Relaxed structures from a DFT study of interstitial P in ZnO (P63mc)

They can include metastable forms and reference structures, such as a clean host or a free molecule. Learned potentials proposed many of the starting structures, and made any amorphous part.

A periodic cell (O36PZn36, charge -1), relaxed in r2SCAN:
73
Lattice="9.7064 0 0 4.8532 8.406 0 0 0 10.4233" pbc="T T T"
Zn 6.401 1.829 0.001
Zn 8.051 4.613 0.023
Zn 6.413 7.448 0.03
Zn 9.681 7.443 0.039
Zn 12.882 7.422 0.008
Zn 3.002 1.773 0.108
Zn 11.143 4.502 0.105
Zn 4.763 4.611 0.063
O 10.759 2.457 0.879
O 6.427 1.862 1.971
O 4.801 4.634 2.031
O 8.046 4.688 2.004
O 6.494 7.378 2.008
O 12.918 7.424 1.976
O 9.719 7.455 2.016
O 3.35 1.771 2.09
O 11.305 4.777 2.092
P 9.943 1.964 2.202
Zn 8.047 0.906 2.47
Zn 3.146 3.664 2.582
Zn 6.442 3.717 2.604
Zn 4.829 6.516 2.604
Zn 8.12 6.522 2.604
Zn 4.929 0.877 2.687
Zn 11.333 6.587 2.687
Zn 1.891 0.704 2.933
Zn 9.662 4.022 2.927
O 8.121 0.939 4.545
O 3.233 3.721 4.577
O 6.438 3.719 4.588
O 4.832 6.498 4.59
O 8.12 6.537 4.582
O 4.914 0.897 4.655
O 11.336 6.586 4.655
O 1.742 0.831 4.921
O 9.697 3.864 4.913
Zn 9.77 1.884 5.117
Zn 6.53 1.86 5.229
Zn 12.974 7.507 5.229
Zn 3.352 1.906 5.269
Zn 4.827 4.641 5.254
Zn 7.974 4.707 5.267
Zn 11.425 4.73 5.27
Zn 6.463 7.32 5.271
Zn 9.704 7.453 5.315
O 6.421 1.847 7.203
O 9.659 1.828 7.157
O 3.268 1.881 7.218
O 4.788 4.622 7.222
O 7.944 4.684 7.205
O 11.361 4.672 7.219
O 6.423 7.318 7.208
O 12.908 7.418 7.204
O 9.668 7.438 7.278
Zn 1.64 0.842 7.563
Zn 9.648 3.781 7.563
Zn 8.029 0.884 7.747
Zn 4.814 0.91 7.907
Zn 3.189 3.696 7.941
Zn 6.398 3.702 7.879
Zn 4.797 6.474 7.884
Zn 8.051 6.5 7.931
Zn 11.293 6.496 7.907
O 1.633 0.724 9.506
O 9.55 3.833 9.507
O 8.008 0.879 9.738
Zn 9.7 1.849 9.8
O 6.396 3.706 9.844
O 4.796 6.477 9.847
O 4.759 0.91 9.864
O 3.156 3.676 9.887
O 11.271 6.449 9.864
O 8.053 6.504 9.881

A periodic cell (O36PZn36, charge +1), relaxed in r2SCAN:
73
Lattice="9.7064 0 0 4.8532 8.406 0 0 0 10.4233" pbc="T T T"
P 9.827 0.984 1.686
O 3.587 1.937 1.916
O 11.356 4.724 1.946
O 12.776 7.351 1.891
O 6.029 8.066 1.875
O 6.606 1.859 1.957
O 8.118 4.604 1.956
O 4.933 4.743 1.956
O 9.604 7.464 1.958
O 10.684 2.2 2.238
Zn 3.276 3.795 2.518
Zn 5.071 0.888 2.575
Zn 6.464 3.705 2.586
Zn 11.227 6.515 2.613
Zn 4.718 6.56 2.566
Zn 9.774 3.847 2.675
Zn 8.262 6.35 2.691
Zn 7.973 0.766 2.819
Zn 2.368 0.998 3.019
O 4.819 0.891 4.536
O 3.216 3.748 4.51
O 4.809 6.542 4.517
O 6.426 3.737 4.554
O 9.645 3.714 4.62
O 8.027 6.508 4.57
O 11.221 6.504 4.575
O 1.703 0.892 4.788
O 7.997 0.879 4.751
Zn 9.695 1.821 5.17
Zn 6.386 1.898 5.218
Zn 11.306 4.631 5.201
Zn 4.82 4.684 5.192
Zn 12.87 7.367 5.215
Zn 3.348 1.97 5.296
Zn 8.025 4.628 5.265
Zn 6.405 7.393 5.257
Zn 9.648 7.469 5.265
O 9.679 1.817 7.16
O 3.288 1.897 7.202
O 6.387 1.872 7.157
O 8.045 4.641 7.213
O 11.302 4.616 7.157
O 4.829 4.66 7.157
O 6.435 7.394 7.203
O 9.639 7.437 7.213
O 12.88 7.362 7.158
Zn 1.66 0.906 7.623
Zn 8.001 0.862 7.614
Zn 3.221 3.749 7.842
Zn 6.416 3.708 7.83
Zn 9.678 3.697 7.751
Zn 4.798 6.506 7.832
Zn 11.255 6.471 7.807
Zn 4.84 0.893 7.861
Zn 8.045 6.49 7.869
O 7.947 0.84 9.555
O 1.776 0.924 9.573
O 9.691 3.648 9.735
O 4.872 0.894 9.812
O 6.455 3.708 9.798
O 3.246 3.754 9.804
O 11.241 6.458 9.762
O 4.826 6.558 9.804
O 8.033 6.489 9.861
Zn 9.683 1.706 9.964
Zn 6.448 7.533 10.284
Zn 12.841 7.451 10.341
Zn 6.502 1.829 10.392
Zn 3.263 1.876 10.391
Zn 8.1 4.589 10.384
Zn 11.285 4.6 10.411
Zn 4.867 4.686 10.406
Zn 9.677 7.441 10.39

A periodic cell (O36PZn36, charge +3), relaxed in r2SCAN:
73
Lattice="9.7064 0 0 4.8532 8.406 0 0 0 10.4233" pbc="T T T"
Zn 4.852 4.669 0.022
Zn 8.055 4.684 0.059
Zn 11.347 4.682 0.059
Zn 7.927 0.84 1.774
Zn 1.76 0.869 1.833
O 12.899 7.354 1.826
O 3.296 1.934 1.904
O 6.403 1.93 1.889
O 6.476 7.388 1.874
O 9.693 7.493 1.95
O 8.1 4.641 2.017
O 11.289 4.631 2.016
O 4.847 4.721 1.987
O 9.68 1.746 2.527
Zn 4.853 0.934 2.581
Zn 3.243 3.774 2.595
Zn 6.445 3.766 2.596
Zn 8.095 6.532 2.564
Zn 11.287 6.524 2.556
Zn 9.69 3.802 2.724
Zn 4.827 6.583 2.662
P 9.65 0.668 3.768
O 8.067 6.606 4.537
O 11.357 6.612 4.532
O 4.875 0.958 4.557
O 3.196 3.697 4.561
O 6.515 3.693 4.56
O 1.231 0.994 4.687
O 9.713 3.857 4.689
O 4.855 6.414 4.674
O 8.434 1.059 4.75
Zn 3.287 1.89 5.194
Zn 6.504 1.869 5.183
Zn 4.865 4.54 5.197
Zn 8.036 4.755 5.195
Zn 11.384 4.763 5.193
Zn 9.711 7.479 5.159
Zn 12.959 7.33 5.307
Zn 6.465 7.354 5.282
Zn 9.779 2.35 5.818
O 3.178 1.832 7.142
O 9.698 7.456 7.117
O 6.512 1.834 7.151
O 4.839 4.584 7.154
O 8.074 4.668 7.163
O 11.318 4.659 7.16
O 6.463 7.459 7.222
O 12.944 7.456 7.236
Zn 4.848 0.911 7.703
O 9.716 1.894 7.653
Zn 3.21 3.721 7.796
Zn 6.471 3.723 7.782
Zn 4.856 6.434 7.754
Zn 8.112 6.529 7.798
Zn 11.282 6.527 7.785
Zn 1.702 0.843 7.927
Zn 8.013 0.862 7.894
Zn 9.69 3.98 7.963
O 4.847 0.899 9.675
O 4.858 6.485 9.703
O 11.263 6.496 9.738
O 3.226 3.776 9.761
O 6.471 3.781 9.751
O 8.13 6.503 9.753
Zn 9.704 1.902 9.916
O 9.699 3.789 9.902
O 1.648 0.907 10.004
O 8.05 0.908 9.988
Zn 3.362 1.945 10.328
Zn 6.335 1.952 10.308
Zn 6.475 7.303 10.32
Zn 12.928 7.291 10.27
Zn 9.703 7.473 10.406

A periodic cell (O36PZn36, charge +5), relaxed in r2SCAN:
73
Lattice="9.7064 0 0 4.8532 8.406 0 0 0 10.4233" pbc="T T T"
O 10.191 3.42 0.096
Zn 7.997 4.698 0.13
P 10.727 3.119 1.511
O 2.372 2.337 1.622
O 4.783 4.651 1.916
O 6.421 7.504 1.916
O 6.486 1.876 1.964
O 9.676 7.415 1.965
O 12.895 7.466 1.967
O 7.995 4.7 2.059
O 9.716 2.238 2.267
O 11.002 4.439 2.256
Zn 4.825 6.521 2.544
Zn 8.047 0.9 2.61
Zn 6.361 3.722 2.605
Zn 11.298 6.541 2.609
Zn 8.013 6.598 2.608
Zn 5.156 0.731 2.671
Zn 1.54 0.745 2.786
Zn 3.34 3.845 2.78
Zn 9.1 4.038 3.391
O 4.87 0.909 4.531
O 4.856 6.515 4.495
O 8.117 0.94 4.556
O 6.497 3.729 4.562
O 8.085 6.504 4.565
O 11.308 6.481 4.556
O 1.622 0.923 4.658
O 3.228 3.717 4.656
O 9.674 3.734 5.13
Zn 12.954 7.439 5.128
Zn 3.293 1.825 5.206
Zn 6.479 1.873 5.211
Zn 4.89 4.694 5.212
Zn 6.446 7.404 5.214
Zn 9.69 7.443 5.21
Zn 9.699 1.739 5.353
Zn 11.41 4.718 5.36
Zn 7.818 4.819 5.489
O 3.287 1.809 7.146
O 12.97 7.417 7.09
O 6.446 1.864 7.16
O 4.93 4.665 7.152
O 6.484 7.355 7.154
O 9.668 7.452 7.16
Zn 9.685 3.718 7.342
O 9.714 1.789 7.427
O 8.052 4.661 7.387
O 11.367 4.656 7.433
Zn 1.751 0.787 7.668
Zn 7.95 0.819 7.733
Zn 3.396 3.649 7.675
Zn 11.317 6.661 7.735
Zn 4.883 0.886 7.82
Zn 4.844 6.507 7.817
Zn 6.441 3.673 7.906
Zn 8.099 6.546 7.908
Zn 9.722 1.634 9.608
Zn 11.522 4.737 9.642
O 1.712 0.814 9.667
O 8.03 0.872 9.742
O 3.372 3.681 9.675
O 11.322 6.581 9.747
O 4.877 0.892 9.81
O 4.853 6.515 9.785
O 6.545 3.689 9.861
O 8.137 6.461 9.862
Zn 3.262 1.829 10.16
Zn 6.476 1.828 10.413
Zn 4.906 4.657 10.365
Zn 6.484 7.411 10.365
Zn 9.716 7.446 10.414
Zn 12.962 7.436 10.413

A periodic cell (O36PZn36, atomic moments summing to 0.7 μB), relaxed in r2SCAN:
73
Lattice="9.7064 0 0 4.8532 8.406 0 0 0 10.4233" pbc="T T T"
Zn 6.442 1.817 0.009
Zn 4.785 4.598 0.049
Zn 8.073 4.61 0.019
Zn 9.688 7.438 0.034
Zn 3.083 1.77 0.064
Zn 11.183 4.546 0.074
O 10.624 2.353 0.97
O 6.469 1.83 1.987
O 4.835 4.607 2.017
O 8.075 4.674 2.009
O 6.457 7.419 1.978
O 12.926 7.367 1.964
O 9.693 7.467 2.014
O 3.312 1.794 2.058
O 11.318 4.764 2.053
P 9.822 2.009 2.272
Zn 8.001 0.782 2.574
Zn 3.171 3.695 2.585
Zn 6.468 3.696 2.61
Zn 4.837 6.473 2.608
Zn 8.084 6.525 2.585
Zn 4.913 0.904 2.666
Zn 11.309 6.583 2.67
Zn 1.935 0.69 2.87
Zn 9.705 4.119 2.969
O 4.882 0.916 4.631
O 8.098 0.935 4.6
O 3.227 3.727 4.571
O 6.445 3.721 4.586
O 4.83 6.498 4.585
O 8.086 6.564 4.563
O 11.325 6.582 4.636
O 1.676 0.884 4.796
O 9.687 3.886 4.932
Zn 6.491 1.87 5.248
Zn 9.72 1.916 5.192
Zn 12.966 7.482 5.246
Zn 3.317 1.909 5.265
Zn 4.833 4.637 5.252
Zn 7.957 4.741 5.278
Zn 11.432 4.738 5.291
Zn 6.438 7.373 5.259
Zn 9.693 7.466 5.283
O 6.424 1.845 7.217
O 9.669 1.832 7.204
O 3.261 1.87 7.207
O 4.8 4.61 7.22
O 7.955 4.686 7.219
O 11.363 4.674 7.235
O 6.429 7.35 7.193
O 9.67 7.445 7.249
O 12.912 7.41 7.209
Zn 1.65 0.849 7.608
Zn 9.653 3.798 7.605
Zn 8.022 0.869 7.75
Zn 4.821 0.907 7.9
Zn 3.197 3.693 7.929
Zn 6.409 3.698 7.89
Zn 4.809 6.468 7.852
Zn 8.056 6.515 7.911
Zn 11.288 6.511 7.899
O 1.672 0.751 9.548
O 9.601 3.805 9.56
O 8.032 0.862 9.746
Zn 9.711 1.828 9.76
O 4.811 6.46 9.82
O 4.799 0.906 9.861
O 3.16 3.665 9.888
O 6.424 3.693 9.857
O 8.065 6.496 9.868
O 11.28 6.465 9.855
Zn 6.419 7.428 10.41
Zn 12.904 7.405 10.418

A periodic cell (O36PZn36, charge +2, atomic moments summing to 0.7 μB), relaxed in r2SCAN:
73
Lattice="9.7064 0 0 4.8532 8.406 0 0 0 10.4233" pbc="T T T"
P 9.818 0.88 1.619
O 3.497 1.917 1.921
O 6.57 1.868 1.934
O 4.925 4.706 1.948
O 12.794 7.322 1.912
O 5.985 8.047 1.873
O 8.104 4.618 1.956
O 11.343 4.669 1.952
O 9.63 7.467 1.955
O 10.496 2.108 2.268
Zn 3.28 3.78 2.542
Zn 5.015 0.906 2.572
Zn 6.467 3.709 2.603
Zn 4.71 6.482 2.615
Zn 11.217 6.468 2.614
Zn 9.74 3.858 2.69
Zn 8.275 6.364 2.686
Zn 7.839 0.703 2.757
Zn 2.312 1.014 3.056
O 4.849 0.913 4.538
O 3.232 3.739 4.524
O 4.834 6.536 4.542
O 8.069 0.896 4.647
O 6.457 3.739 4.56
O 9.67 3.728 4.63
O 8.046 6.532 4.562
O 11.251 6.523 4.569
O 1.704 0.906 4.825
Zn 6.441 1.892 5.201
Zn 9.71 1.854 5.222
Zn 4.845 4.667 5.208
Zn 11.331 4.652 5.205
Zn 12.897 7.392 5.209
Zn 3.376 1.965 5.332
Zn 8.048 4.653 5.259
Zn 6.427 7.395 5.274
Zn 9.671 7.485 5.258
O 6.415 1.875 7.142
O 12.894 7.384 7.149
O 9.682 1.829 7.22
O 3.289 1.891 7.239
O 11.32 4.629 7.16
O 4.84 4.656 7.165
O 8.054 4.654 7.206
O 6.439 7.404 7.223
O 9.66 7.447 7.205
Zn 1.673 0.902 7.647
Zn 7.996 0.86 7.632
Zn 9.689 3.744 7.744
Zn 4.867 0.898 7.848
Zn 6.435 3.716 7.821
Zn 3.23 3.753 7.846
Zn 4.797 6.499 7.821
Zn 8.067 6.5 7.845
Zn 11.271 6.482 7.8
O 7.967 0.847 9.6
O 1.714 0.931 9.641
O 9.686 3.687 9.745
O 4.863 0.899 9.804
Zn 9.662 1.77 9.817
O 3.241 3.746 9.807
O 6.461 3.721 9.79
O 8.053 6.503 9.841
O 11.251 6.467 9.761
O 4.814 6.55 9.801
Zn 6.451 7.486 10.216
Zn 12.842 7.43 10.343
Zn 3.263 1.876 10.383
Zn 6.477 1.852 10.37
Zn 8.087 4.617 10.389
Zn 11.299 4.615 10.409
Zn 4.862 4.674 10.398
Zn 9.689 7.448 10.389

A periodic cell (O36PZn36, charge +4, atomic moments summing to 0.8 μB), relaxed in r2SCAN:
73
Lattice="9.7064 0 0 4.8532 8.406 0 0 0 10.4233" pbc="T T T"
Zn 4.85 4.67 0.009
Zn 8.057 4.679 0.06
Zn 11.348 4.674 0.061
Zn 7.866 0.865 1.738
Zn 1.818 0.881 1.776
O 3.321 1.96 1.887
O 6.374 1.964 1.868
O 6.471 7.414 1.906
O 12.921 7.401 1.894
O 8.101 4.638 2.019
O 11.285 4.627 2.019
O 4.84 4.727 1.976
O 9.698 7.497 1.955
O 9.686 1.639 2.518
Zn 4.853 0.936 2.576
Zn 3.242 3.781 2.591
Zn 6.438 3.783 2.586
Zn 8.105 6.532 2.567
Zn 11.286 6.523 2.561
Zn 4.843 6.565 2.612
Zn 9.688 3.802 2.703
P 9.676 0.689 3.789
O 4.872 0.942 4.55
O 8.086 6.577 4.537
O 11.331 6.571 4.532
O 3.21 3.725 4.559
O 6.505 3.719 4.555
O 4.859 6.543 4.622
O 1.237 0.932 4.661
O 8.415 0.938 4.672
O 9.707 3.768 4.662
Zn 3.342 1.93 5.208
Zn 6.444 1.904 5.191
Zn 4.864 4.618 5.157
Zn 8.061 4.734 5.199
Zn 11.359 4.732 5.198
Zn 9.713 7.472 5.181
Zn 6.524 7.317 5.339
Zn 12.898 7.284 5.348
Zn 9.747 2.328 5.849
O 3.183 1.844 7.138
O 6.508 1.844 7.138
O 4.845 4.625 7.108
O 9.701 7.448 7.135
O 11.303 4.649 7.159
O 8.087 4.663 7.16
O 12.926 7.447 7.258
O 6.477 7.457 7.254
Zn 4.847 0.905 7.705
O 9.703 1.858 7.654
Zn 3.226 3.743 7.771
Zn 6.464 3.74 7.766
Zn 4.853 6.456 7.769
Zn 8.124 6.518 7.828
Zn 11.271 6.507 7.826
Zn 1.722 0.849 7.938
Zn 7.974 0.851 7.918
Zn 9.688 3.968 7.982
O 4.849 0.902 9.67
O 3.227 3.795 9.736
O 6.471 3.801 9.731
O 4.852 6.499 9.72
O 8.131 6.505 9.781
O 11.274 6.499 9.778
Zn 9.704 1.891 9.917
O 9.7 3.775 9.915
O 1.656 0.91 10.015
O 8.046 0.909 9.998
Zn 3.376 1.972 10.302
Zn 6.327 1.978 10.279
Zn 6.475 7.3 10.321
Zn 12.93 7.295 10.31
Zn 9.706 7.483 10.412

A periodic cell (O36PZn36, charge +5), relaxed in r2SCAN:
73
Lattice="9.7064 0 0 4.8532 8.406 0 0 0 10.4233" pbc="T T T"
Zn 4.587 1.169 1.531
O 9.77 1.972 1.902
O 6.411 1.82 2.011
O 8.059 4.743 1.984
O 12.959 7.494 1.952
O 6.505 7.557 1.97
O 9.768 7.651 2.021
O 4.504 4.492 2.118
O 11.653 4.535 2.099
O 3.156 2.331 2.172
Zn 8.241 0.978 2.459
Zn 11.383 6.508 2.486
Zn 1.554 0.974 2.635
Zn 6.542 3.684 2.631
Zn 9.587 3.743 2.631
Zn 8.12 6.622 2.622
Zn 4.885 6.684 2.616
P 3.216 3.8 2.651
Zn 5.975 0.388 3.489
O 3.192 3.845 4.205
O 7.912 0.985 4.467
O 9.683 3.815 4.547
O 4.804 6.615 4.54
O 11.253 6.728 4.468
O 1.568 1.024 4.574
O 6.448 3.802 4.556
O 8.065 6.609 4.573
O 4.888 1 4.918
Zn 9.612 1.934 5.163
Zn 4.943 4.818 5.219
Zn 8.063 4.756 5.23
Zn 11.187 4.862 5.178
Zn 6.442 7.53 5.199
Zn 3.182 1.834 5.256
Zn 12.936 7.547 5.261
Zn 9.583 7.444 5.422
Zn 6.513 2.09 5.47
O 9.636 1.933 7.112
O 4.851 4.718 7.137
O 11.291 4.744 7.097
O 6.444 7.482 7.148
O 3.195 1.924 7.249
O 8.051 4.717 7.185
O 12.929 7.502 7.201
O 6.479 1.952 7.39
O 9.691 7.489 7.351
Zn 1.49 0.929 7.682
Zn 4.862 0.971 7.734
Zn 3.209 3.859 7.673
Zn 8.11 0.947 7.839
Zn 9.669 3.787 7.765
Zn 4.847 6.578 7.829
Zn 8.018 6.558 7.846
Zn 6.454 3.851 7.899
Zn 11.343 6.566 7.857
O 1.56 0.928 9.692
Zn 3.127 1.943 9.736
O 3.237 3.821 9.698
O 8.131 0.942 9.815
O 9.698 3.795 9.769
O 4.872 6.54 9.821
O 8.073 6.582 9.818
O 6.45 3.805 9.896
O 11.358 6.534 9.865
O 4.82 1.004 9.969
Zn 6.592 1.941 10.299
Zn 9.733 1.931 10.342
Zn 11.321 4.656 10.284
Zn 9.715 7.416 10.296
Zn 4.819 4.701 10.355
Zn 8.098 4.733 10.42
Zn 6.469 7.514 10.405
Zn 12.984 7.495 10.387

A periodic cell (O36PZn36, charge +3), relaxed in r2SCAN:
73
Lattice="9.7064 0 0 4.8532 8.406 0 0 0 10.4233" pbc="T T T"
Zn 3.279 1.896 0.047
Zn 6.502 7.525 0
Zn 8.167 4.729 0.134
P 5.452 3.134 1.175
O 9.763 7.555 1.948
O 9.655 1.899 1.958
O 11.404 4.698 1.952
O 6.459 7.429 1.965
O 12.963 7.508 1.964
O 3.134 1.826 2.06
O 6.399 2.254 2.14
O 5.115 4.405 2.109
O 8.2 4.752 2.096
Zn 1.507 0.886 2.587
Zn 8.086 0.965 2.573
Zn 9.816 3.741 2.6
Zn 4.853 6.579 2.597
Zn 11.333 6.556 2.563
Zn 8.144 6.654 2.597
Zn 4.731 0.901 2.696
Zn 3.138 3.676 2.698
Zn 6.888 4.016 3.224
O 1.555 0.913 4.547
O 8.047 0.979 4.543
O 11.319 6.551 4.523
O 4.851 0.954 4.627
O 9.711 3.748 4.568
O 3.232 3.752 4.63
O 4.858 6.509 4.556
O 8.094 6.566 4.565
Zn 3.159 1.844 5.14
O 6.494 3.776 5.055
Zn 12.93 7.487 5.114
Zn 9.701 1.89 5.196
Zn 11.308 4.717 5.205
Zn 6.483 7.483 5.203
Zn 9.729 7.467 5.201
Zn 6.458 1.78 5.301
Zn 4.742 4.734 5.313
Zn 8.319 4.824 5.366
O 3.195 1.858 7.09
O 12.916 7.459 7.084
O 9.745 1.908 7.162
O 11.271 4.702 7.158
O 9.704 7.417 7.152
O 6.518 7.496 7.169
Zn 6.506 3.773 7.293
O 8.144 4.71 7.302
O 6.475 1.843 7.39
O 4.819 4.702 7.398
Zn 4.707 0.85 7.685
Zn 8.232 0.866 7.707
Zn 3.088 3.668 7.707
Zn 4.863 6.7 7.726
Zn 1.623 0.946 7.837
Zn 11.325 6.544 7.816
Zn 9.735 3.727 7.898
Zn 8.093 6.579 7.901
Zn 6.488 1.741 9.582
Zn 4.738 4.774 9.635
O 4.792 0.883 9.661
O 8.176 0.926 9.713
O 3.161 3.725 9.685
O 4.886 6.639 9.729
O 1.661 0.974 9.8
O 11.357 6.564 9.784
O 9.684 3.76 9.854
O 8.091 6.53 9.857
Zn 9.745 1.885 10.415
O 6.386 3.687 10.362
Zn 11.329 4.7 10.404
Zn 9.734 7.483 10.4
Zn 12.955 7.495 10.414

A periodic cell (O36PZn36, charge +2, atomic moments summing to 0.7 μB), relaxed in r2SCAN:
73
Lattice="9.7064 0 0 4.8532 8.406 0 0 0 10.4233" pbc="T T T"
Zn 4.832 4.646 0.017
Zn 9.682 7.439 0.038
Zn 6.422 1.872 0.084
Zn 9.71 1.853 0.093
Zn 12.935 7.41 0.088
O 3.365 1.909 1.868
O 8.009 4.681 1.903
O 11.386 4.703 1.918
O 6.463 7.343 1.875
O 4.845 4.651 1.985
O 9.691 7.452 2.006
O 6.537 1.849 2.057
O 12.968 7.504 2.07
O 9.835 1.896 2.174
Zn 1.866 0.772 2.27
Zn 9.681 3.941 2.392
Zn 4.89 0.914 2.621
Zn 8.154 0.955 2.579
Zn 3.241 3.723 2.594
Zn 6.447 3.726 2.611
Zn 4.86 6.5 2.615
Zn 8.076 6.511 2.628
Zn 11.329 6.55 2.606
O 2.119 0.781 4.237
Zn 10.616 2.267 4.227
O 9.78 3.941 4.399
O 5.003 0.891 4.585
O 3.197 3.68 4.588
O 6.48 3.727 4.583
O 4.874 6.519 4.587
O 8.09 6.489 4.591
O 11.346 6.561 4.578
O 8.108 0.981 4.921
Zn 4.857 4.647 5.186
Zn 8.111 4.628 5.194
Zn 9.697 7.44 5.194
Zn 6.504 7.496 5.187
Zn 3.438 1.82 5.252
Zn 6.408 1.957 5.339
Zn 11.366 4.746 5.26
Zn 12.948 7.267 5.322
P 9.466 1.069 5.788
O 9.407 1.737 7.244
O 3.145 1.814 7.19
O 4.806 4.644 7.15
O 8.041 4.588 7.162
O 11.249 4.598 7.202
O 6.439 7.431 7.191
O 9.669 7.422 7.167
O 6.37 1.836 7.28
O 12.854 7.407 7.276
Zn 4.763 0.853 7.84
Zn 3.207 3.707 7.776
Zn 6.398 3.723 7.841
Zn 4.813 6.487 7.831
Zn 8.062 6.468 7.759
Zn 1.651 0.816 7.923
Zn 9.631 3.74 7.853
Zn 11.223 6.462 7.873
Zn 7.759 0.763 8.093
O 3.233 3.731 9.733
O 8.107 6.509 9.727
O 4.872 0.887 9.796
O 6.436 3.7 9.8
O 9.694 3.681 9.812
O 4.81 6.504 9.791
O 11.313 6.533 9.827
O 1.597 0.909 9.855
O 8.081 0.913 9.977
Zn 3.28 1.885 10.337
Zn 6.467 7.367 10.341
Zn 8.044 4.662 10.361
Zn 11.342 4.652 10.371

A periodic cell (O36PZn36, charge +2, atomic moments summing to 0.7 μB), relaxed in r2SCAN:
73
Lattice="9.7064 0 0 4.8532 8.406 0 0 0 10.4233" pbc="T T T"
Zn 6.481 1.836 0.025
Zn 11.341 4.587 0.047
Zn 12.901 7.416 0.01
Zn 9.428 1.974 0.13
Zn 6.482 7.417 0.123
P 2.19 1.908 1.271
O 3.726 2.119 1.536
O 6.418 1.856 1.979
O 4.88 4.715 1.958
O 8.073 4.673 1.951
O 11.291 4.655 2.037
O 12.853 7.415 1.978
O 9.618 7.469 1.966
O 9.403 1.82 2.079
O 6.386 7.447 2.085
Zn 4.879 0.873 2.625
Zn 6.471 3.727 2.569
Zn 9.642 3.713 2.628
Zn 4.75 6.525 2.644
Zn 8.029 6.503 2.628
Zn 11.223 6.524 2.604
Zn 7.877 0.813 2.7
Zn 3.287 3.942 2.677
Zn 1.185 0.748 2.945
O 6.446 3.726 4.541
O 4.778 0.918 4.58
O 8.024 0.876 4.648
O 3.215 3.716 4.606
O 9.648 3.709 4.592
O 4.798 6.54 4.608
O 8.031 6.507 4.592
O 11.285 6.523 4.566
O 1.531 0.916 4.819
Zn 3.213 1.873 5.239
Zn 6.425 1.883 5.172
Zn 8.043 4.648 5.242
Zn 4.873 4.672 5.196
Zn 11.254 4.666 5.169
Zn 9.66 7.417 5.173
Zn 9.547 1.904 5.293
Zn 6.433 7.366 5.278
Zn 12.877 7.421 5.274
O 6.508 1.882 7.134
O 11.245 4.651 7.133
O 9.678 7.364 7.135
O 4.896 4.706 7.155
O 8.055 4.651 7.207
O 12.902 7.425 7.238
O 3.277 1.873 7.329
O 9.667 1.862 7.273
O 6.458 7.465 7.258
Zn 1.593 0.939 7.501
Zn 5.005 0.793 7.617
Zn 3.218 3.902 7.639
Zn 8.05 0.884 7.837
Zn 6.45 3.715 7.831
Zn 9.662 3.743 7.843
Zn 8.066 6.498 7.842
Zn 4.827 6.538 7.867
Zn 11.285 6.48 7.854
O 5.047 0.79 9.608
Zn 3.644 2.02 9.561
O 3.279 3.876 9.631
O 8.088 0.874 9.798
O 6.455 3.7 9.803
O 9.686 3.724 9.814
O 11.307 6.449 9.819
O 4.883 6.602 9.83
O 8.055 6.556 9.809
O 1.935 1.061 10.329
Zn 4.885 4.72 10.418
Zn 8.057 4.689 10.41
Zn 9.709 7.422 10.418

A periodic cell (O36PZn36, charge +1), relaxed in r2SCAN:
73
Lattice="9.7064 0 0 4.8532 8.406 0 0 0 10.4233" pbc="T T T"
Zn 6.415 1.975 0
Zn 6.423 7.523 0.024
Zn 9.617 1.991 0.058
Zn 4.839 4.762 0.056
Zn 11.201 4.803 0.121
Zn 2.937 2.086 0.215
O 6.431 1.903 1.945
O 8.09 4.713 1.899
O 12.923 7.498 1.948
O 9.699 1.932 2.004
O 4.822 4.71 2.014
O 6.439 7.51 1.983
O 9.697 7.529 1.95
O 3.2 1.896 2.114
O 11.293 4.696 2.07
Zn 8.082 0.956 2.532
Zn 6.472 3.809 2.544
Zn 4.837 0.964 2.642
Zn 4.822 6.58 2.623
Zn 8.061 6.566 2.56
Zn 11.318 6.58 2.603
Zn 1.558 0.944 2.68
Zn 3.218 3.786 2.695
Zn 9.655 3.788 2.668
O 8.203 0.908 4.483
O 6.517 3.846 4.498
O 8.088 6.549 4.528
O 1.665 0.925 4.635
O 4.996 0.9 4.638
O 9.738 3.764 4.633
O 4.857 6.545 4.584
O 11.418 6.474 4.565
O 3.301 3.632 4.673
Zn 6.639 1.982 4.97
Zn 9.75 7.358 5.085
Zn 3.317 1.76 5.24
Zn 9.746 1.885 5.217
Zn 4.881 4.683 5.199
Zn 6.478 7.457 5.218
Zn 12.973 7.493 5.195
Zn 11.402 4.622 5.256
Zn 8.122 4.705 5.255
O 7.083 2.089 6.87
O 9.922 7.178 7.046
Zn 6.002 0.455 7.18
O 3.308 1.047 7.208
O 9.926 1.932 7.18
O 11.543 4.502 7.24
O 4.924 4.728 7.161
O 8.192 4.755 7.218
O 6.423 7.381 7.18
O 12.862 7.594 7.21
Zn 6.558 3.779 7.742
Zn 9.782 3.785 7.811
Zn 4.804 6.543 7.811
Zn 8.156 6.649 7.758
Zn 1.534 0.771 7.929
Zn 8.386 1.052 7.896
Zn 11.455 6.306 7.894
Zn 3.445 3.756 8.039
P 4.44 1.659 8.199
O 6.408 3.793 9.744
O 8.039 6.641 9.747
O 8.006 1.014 9.809
O 4.496 1.096 9.78
O 9.669 3.821 9.789
O 4.803 6.606 9.78
O 11.254 6.645 9.811
O 1.5 1.004 9.867
O 3.134 3.916 10.003
Zn 8.036 4.76 10.345
Zn 9.627 7.544 10.407
Zn 12.909 7.532 10.419
